Relaxed structures: Ni6SiGe

A uniaxial stress strained Ni6SiGe along [100]. Positive strain is tensile. The atoms and the rest of the lattice relaxed, so that the only stress is the imposed one.

Ni6SiGe (P4/mmm), relaxed in r2SCAN (VASP):
{"group": "P4/mmm", "cell": {"a": 3.5, "c": 7.003}, "sites": [["Ge", "1a", 0, 0, 0], ["Ni", "1c", 0.5, 0.5, 0], ["Ni", "1d", 0.5, 0.5, 0.5], ["Ni", "4i", 0, 0.5, 0.2567], ["Si", "1b", 0, 0, 0.5]]}

Ni6SiGe (P4/mmm), relaxed in LDA (GPAW):
{"group": "P4/mmm", "cell": {"a": 3.459, "c": 6.921}, "sites": [["Ge", "1a", 0, 0, 0], ["Ni", "1c", 0.5, 0.5, 0], ["Ni", "1d", 0.5, 0.5, 0.5], ["Ni", "4i", 0, 0.5, 0.256], ["Si", "1b", 0, 0, 0.5]]}

Ni6SiGe (P4/mmm), relaxed in OFR2 (VASP):
{"group": "P4/mmm", "cell": {"a": 3.492, "c": 6.989}, "sites": [["Ge", "1a", 0, 0, 0], ["Ni", "1c", 0.5, 0.5, 0], ["Ni", "1d", 0.5, 0.5, 0.5], ["Ni", "4i", 0, 0.5, 0.2566], ["Si", "1b", 0, 0, 0.5]]}

Ni6SiGe (P4/mmm), -2% uniaxial strain along [100], relaxed in r2SCAN (VASP):
{"group": "Pmmm", "cell": {"a": 3.43, "b": 3.526, "c": 7.051}, "sites": [["Ge", "1a", 0, 0, 0], ["Ni", "1f", 0.5, 0.5, 0], ["Ni", "1h", 0.5, 0.5, 0.5], ["Ni", "2r", 0, 0.5, 0.2562], ["Ni", "2s", 0.5, 0, 0.2572], ["Si", "1c", 0, 0, 0.5]]}

Ni6SiGe (P4/mmm), -2% uniaxial strain along [100], relaxed in PBEsol (Quantum ESPRESSO):
{"group": "Pmmm", "cell": {"a": 3.422, "b": 3.519, "c": 7.036}, "sites": [["Ge", "1a", 0, 0, 0], ["Ni", "1f", 0.5, 0.5, 0], ["Ni", "1h", 0.5, 0.5, 0.5], ["Ni", "2r", 0, 0.5, 0.2557], ["Ni", "2s", 0.5, 0, 0.2567], ["Si", "1c", 0, 0, 0.5]]}

Ni6SiGe (P4/mmm), -2% uniaxial strain along [100], relaxed in OFR2 (VASP):
{"group": "Pmmm", "cell": {"a": 3.422, "b": 3.519, "c": 7.038}, "sites": [["Ge", "1a", 0, 0, 0], ["Ni", "1f", 0.5, 0.5, 0], ["Ni", "1h", 0.5, 0.5, 0.5], ["Ni", "2r", 0, 0.5, 0.2561], ["Ni", "2s", 0.5, 0, 0.2571], ["Si", "1c", 0, 0, 0.5]]}

Ni6SiGe (P4/mmm), -1% uniaxial strain along [100], relaxed in r2SCAN (VASP):
{"group": "Pmmm", "cell": {"a": 3.465, "b": 3.513, "c": 7.025}, "sites": [["Ge", "1a", 0, 0, 0], ["Ni", "1f", 0.5, 0.5, 0], ["Ni", "1h", 0.5, 0.5, 0.5], ["Ni", "2r", 0, 0.5, 0.2565], ["Ni", "2s", 0.5, 0, 0.2569], ["Si", "1c", 0, 0, 0.5]]}

Ni6SiGe (P4/mmm), -1% uniaxial strain along [100], relaxed in PBEsol (Quantum ESPRESSO):
{"group": "Pmmm", "cell": {"a": 3.457, "b": 3.504, "c": 7.009}, "sites": [["Ge", "1a", 0, 0, 0], ["Ni", "1f", 0.5, 0.5, 0], ["Ni", "1h", 0.5, 0.5, 0.5], ["Ni", "2r", 0, 0.5, 0.256], ["Ni", "2s", 0.5, 0, 0.2565], ["Si", "1c", 0, 0, 0.5]]}

Ni6SiGe (P4/mmm), -1% uniaxial strain along [100], relaxed in OFR2 (VASP):
{"group": "Pmmm", "cell": {"a": 3.457, "b": 3.504, "c": 7.011}, "sites": [["Ge", "1a", 0, 0, 0], ["Ni", "1f", 0.5, 0.5, 0], ["Ni", "1h", 0.5, 0.5, 0.5], ["Ni", "2r", 0, 0.5, 0.2563], ["Ni", "2s", 0.5, 0, 0.2569], ["Si", "1c", 0, 0, 0.5]]}

Ni6SiGe (P4/mmm), +1% uniaxial strain along [100], relaxed in r2SCAN (VASP):
{"group": "Pmmm", "cell": {"a": 3.488, "b": 3.535, "c": 6.981}, "sites": [["Ge", "1a", 0, 0, 0], ["Ni", "1f", 0.5, 0.5, 0], ["Ni", "1h", 0.5, 0.5, 0.5], ["Ni", "2r", 0, 0.5, 0.2565], ["Ni", "2s", 0.5, 0, 0.257], ["Si", "1c", 0, 0, 0.5]]}

Ni6SiGe (P4/mmm), +1% uniaxial strain along [100], relaxed in PBEsol (Quantum ESPRESSO):
{"group": "Pmmm", "cell": {"a": 3.48, "b": 3.527, "c": 6.965}, "sites": [["Ge", "1a", 0, 0, 0], ["Ni", "1f", 0.5, 0.5, 0], ["Ni", "1h", 0.5, 0.5, 0.5], ["Ni", "2r", 0, 0.5, 0.256], ["Ni", "2s", 0.5, 0, 0.2565], ["Si", "1c", 0, 0, 0.5]]}

Ni6SiGe (P4/mmm), +1% uniaxial strain along [100], relaxed in OFR2 (VASP):
{"group": "Pmmm", "cell": {"a": 3.479, "b": 3.526, "c": 6.968}, "sites": [["Ge", "1a", 0, 0, 0], ["Ni", "1f", 0.5, 0.5, 0], ["Ni", "1h", 0.5, 0.5, 0.5], ["Ni", "2r", 0, 0.5, 0.2564], ["Ni", "2s", 0.5, 0, 0.2569], ["Si", "1c", 0, 0, 0.5]]}

Ni6SiGe (P4/mmm), +2% uniaxial strain along [100], relaxed in r2SCAN (VASP):
{"group": "Pmmm", "cell": {"a": 3.478, "b": 3.57, "c": 6.959}, "sites": [["Ge", "1a", 0, 0, 0], ["Ni", "1f", 0.5, 0.5, 0], ["Ni", "1h", 0.5, 0.5, 0.5], ["Ni", "2r", 0, 0.5, 0.2563], ["Ni", "2s", 0.5, 0, 0.2573], ["Si", "1c", 0, 0, 0.5]]}

Ni6SiGe (P4/mmm), +2% uniaxial strain along [100], relaxed in PBEsol (Quantum ESPRESSO):
{"group": "Pmmm", "cell": {"a": 3.47, "b": 3.562, "c": 6.944}, "sites": [["Ge", "1a", 0, 0, 0], ["Ni", "1f", 0.5, 0.5, 0], ["Ni", "1h", 0.5, 0.5, 0.5], ["Ni", "2r", 0, 0.5, 0.2558], ["Ni", "2s", 0.5, 0, 0.2568], ["Si", "1c", 0, 0, 0.5]]}

Ni6SiGe (P4/mmm), +2% uniaxial strain along [100], relaxed in OFR2 (VASP):
{"group": "Pmmm", "cell": {"a": 3.469, "b": 3.561, "c": 6.946}, "sites": [["Ge", "1a", 0, 0, 0], ["Ni", "1f", 0.5, 0.5, 0], ["Ni", "1h", 0.5, 0.5, 0.5], ["Ni", "2r", 0, 0.5, 0.2562], ["Ni", "2s", 0.5, 0, 0.2571], ["Si", "1c", 0, 0, 0.5]]}

Ni6SiGe (P4/mmm), +2% uniaxial strain along [100], other dimensions held, relaxed in r2SCAN (VASP):
{"group": "Pmmm", "cell": {"a": 3.5, "b": 3.57, "c": 7.003}, "sites": [["Ge", "1a", 0, 0, 0], ["Ni", "1f", 0.5, 0.5, 0], ["Ni", "1h", 0.5, 0.5, 0.5], ["Ni", "2r", 0, 0.5, 0.2566], ["Ni", "2s", 0.5, 0, 0.2573], ["Si", "1c", 0, 0, 0.5]]}

Ni6SiGe (P4/mmm), +2% uniaxial strain along [100], other dimensions held, relaxed in PBEsol (Quantum ESPRESSO):
{"group": "Pmmm", "cell": {"a": 3.492, "b": 3.562, "c": 6.986}, "sites": [["Ge", "1a", 0, 0, 0], ["Ni", "1f", 0.5, 0.5, 0], ["Ni", "1h", 0.5, 0.5, 0.5], ["Ni", "2r", 0, 0.5, 0.2561], ["Ni", "2s", 0.5, 0, 0.2569], ["Si", "1c", 0, 0, 0.5]]}

Ni6SiGe (P4/mmm), +2% uniaxial strain along [100], other dimensions held, relaxed in OFR2 (VASP):
{"group": "Pmmm", "cell": {"a": 3.491, "b": 3.561, "c": 6.989}, "sites": [["Ge", "1a", 0, 0, 0], ["Ni", "1f", 0.5, 0.5, 0], ["Ni", "1h", 0.5, 0.5, 0.5], ["Ni", "2r", 0, 0.5, 0.2565], ["Ni", "2s", 0.5, 0, 0.2572], ["Si", "1c", 0, 0, 0.5]]}
